Relaxed structures: Zr2Ni2Au

Films of Zr2Ni2Au were cut with (100) or (101) faces. Each has the bulk's composition, and bare surfaces. Indices refer to the conventional cell of the ordered crystal (P4/mbm). The in-plane lattice was held at the bulk's, and all atoms relaxed.

The (100) surface of Zr2Ni2Au (P4/mbm), 10.4 Å film, relaxed in r2SCAN:
15
Lattice="6.9986 0 0 0 3.3161 0 0 0 22.3564" pbc="T T F"
Zr 4.632 0 6.687
Ni 2.521 1.658 6.827
Au 6.944 1.658 7.738
Ni 4.316 1.658 8.513
Zr 2.233 0 8.891
Zr 5.758 0 9.983
Ni 0.889 1.658 10.339
Au 3.499 1.658 11.178
Ni 6.11 1.658 12.017
Zr 1.24 0 12.373
Zr 4.765 0 13.465
Ni 2.682 1.658 13.843
Au 0.054 1.658 14.618
Ni 4.478 1.658 15.529
Zr 2.366 0 15.67

The (100) surface of Zr2Ni2Au (P4/mbm), 10.4 Å film, relaxed in PBEsol:
15
Lattice="6.938 0 0 0 3.3019 0 0 0 22.3564" pbc="T T F"
Zr 4.602 0 6.721
Ni 2.504 1.651 6.861
Au 6.883 1.651 7.77
Ni 4.279 1.651 8.541
Zr 2.205 0 8.904
Zr 5.706 0 9.991
Ni 0.883 1.651 10.347
Au 3.469 1.651 11.178
Ni 6.055 1.651 12.009
Zr 1.232 0 12.365
Zr 4.733 0 13.453
Ni 2.659 1.651 13.816
Au 0.055 1.651 14.586
Ni 4.434 1.651 15.496
Zr 2.335 0 15.635

The (101) surface of Zr2Ni2Au (P4/mbm), 10.4 Å film, relaxed in r2SCAN:
35
Lattice="6.9986 0 0 0 7.7445 0 0 0 22.9841" pbc="T T F"
Zr 5.779 2.026 6.664
Ni 2.452 6.561 6.743
Au 6.934 7.095 7.188
Ni 4.352 0.147 7.352
Zr 1.292 4.406 7.632
Ni 0.943 1.788 7.949
Zr 4.661 5.327 8.018
Au 3.512 2.544 8.387
Ni 6.147 3.296 8.725
Zr 2.294 7.455 9.024
Zr 5.739 0.643 9.497
Ni 2.607 4.806 9.72
Au 6.988 5.597 10.003
Ni 4.369 6.353 10.441
Zr 1.19 2.766 10.465
Zr 4.744 3.757 10.924
Ni 0.857 0.218 11.105
Au 3.499 1.012 11.492
Ni 6.141 1.805 11.879
Zr 2.254 6.011 12.06
Ni 2.629 3.414 12.543
Zr 5.808 7.002 12.52
Au 0.011 4.171 12.981
Ni 4.392 4.961 13.264
Zr 1.26 1.38 13.488
Zr 4.704 2.312 13.96
Ni 0.852 6.472 14.259
Au 3.487 7.224 14.597
Ni 6.055 0.235 15.035
Zr 2.338 4.44 14.966
Zr 5.707 5.361 15.352
Ni 2.647 1.876 15.633
Au 0.065 2.672 15.796
Ni 4.547 3.207 16.241
Zr 1.219 7.741 16.32

The (101) surface of Zr2Ni2Au (P4/mbm), 10.4 Å film, relaxed in PBEsol:
35
Lattice="6.938 0 0 0 7.6836 0 0 0 22.9841" pbc="T T F"
Zr 5.733 2.028 6.687
Ni 2.432 6.503 6.759
Au 6.866 7.04 7.229
Ni 4.305 0.16 7.37
Zr 1.262 4.381 7.642
Ni 0.94 1.775 7.969
Zr 4.623 5.287 8.026
Au 3.484 2.528 8.425
Ni 6.094 3.27 8.758
Zr 2.266 7.403 9.035
Zr 5.686 0.648 9.502
Ni 2.586 4.781 9.705
Au 6.926 5.553 10.015
Ni 4.33 6.314 10.432
Zr 1.189 2.754 10.473
Zr 4.704 3.733 10.931
Ni 0.85 0.216 11.111
Au 3.469 1.004 11.492
Ni 6.088 1.791 11.873
Zr 2.234 5.958 12.053
Zr 5.749 6.937 12.511
Ni 2.608 3.377 12.552
Au 0.012 4.138 12.969
Ni 4.352 4.91 13.279
Zr 1.252 1.359 13.482
Zr 4.672 2.287 13.949
Ni 0.844 6.421 14.226
Au 3.454 7.163 14.559
Ni 5.998 0.233 15.015
Zr 2.314 4.404 14.958
Zr 5.676 5.31 15.342
Ni 2.633 1.847 15.614
Au 0.072 2.651 15.755
Ni 4.506 3.188 16.225
Zr 1.205 7.663 16.297
